BiScCl6 (R-3)

BiScCl6 was built from BiAlF6 (R-3) by replacing F by Cl, then replacing Al by Sc.

We optimised the atoms and lattice with plane-wave HSE06 in VASP, keeping the symmetry. We then ran MS2 (GPAW) on the result. For comparison we relaxed it with r2SCAN (VASP) and the machine-learned potential PET-OMat-S+D3(BJ).

Computing times, on virtual CPUs of a shared AMD EPYC server
Method | k-points | One run
HSE06 (VASP) | 2×2×2 | not given
r2SCAN (VASP) | 5×5×5 | not given
MS2 (GPAW) | 5×5×5 | 7 min on 4 CPUs
RS-DDH (VASP) | 3×3×3 | not given
PET-OMat-S+D3(BJ) | n/a | under 1 s on 1 CPU
One run is the wall time to compute the 8-atom cell from scratch, at fixed geometry with those k-points, plus any analysis of its bands, orbitals and charges, which differs between methods. One run of RS-DDH (VASP) leaves out the run for its permittivity. Semilocal runs correct the energies, forces and stresses of HSE06 (VASP) for a coarse k-mesh, and a single run's time leaves them out.

Spin-orbit coupling is left out of the properties listed below, though the crystal holds Bi. The HSE06 k-mesh is coarse, which can put its gap about 0.1 eV off.

Band gap (eV): HSE06 gives 4.08, r2SCAN gives 3.31, MS2 gives 3.27
Formation energy (eV/atom): HSE06 gives −1.609, r2SCAN gives −1.747, PET-OMat-S+D3(BJ) gives −1.819
Volume per atom (Å³): HSE06 gives 27.36, r2SCAN gives 26.68, PET-OMat-S+D3(BJ) gives 25.95
Bulk modulus (GPa): HSE06 gives 19, r2SCAN gives 24, PET-OMat-S+D3(BJ) gives 27
Harmonic-mean electron mass (m_e): r2SCAN gives 0.762
Harmonic-mean hole mass (m_e): r2SCAN gives 1.84
Shear modulus (GPa): HSE06 gives 15, r2SCAN gives 16, PET-OMat-S+D3(BJ) gives 16

In HSE06 the gap is indirect; the conduction edge is mainly Sc d and Bi p.

At 0 K, PBEsol in the program GPAW finds no imaginary vibration at the zone centre.

The crystal is trigonal (R-3). Its primitive cell in POSCAR format:
BiScCl6
1.0
3.2595 1.8819 5.9466
-3.2595 1.8819 5.9466
0 -3.7637 5.9466
Cl Sc Bi
6 1 1
Direct
0.7346 0.1044 0.4213
0.2654 0.8956 0.5787
0.1044 0.4213 0.7346
0.8956 0.5787 0.2654
0.4213 0.7346 0.1044
0.5787 0.2654 0.8956
0.5 0.5 0.5
0 0 0

Sc has 6 Cl at 2.50 Å; Bi has 6 Cl at 2.72 Å.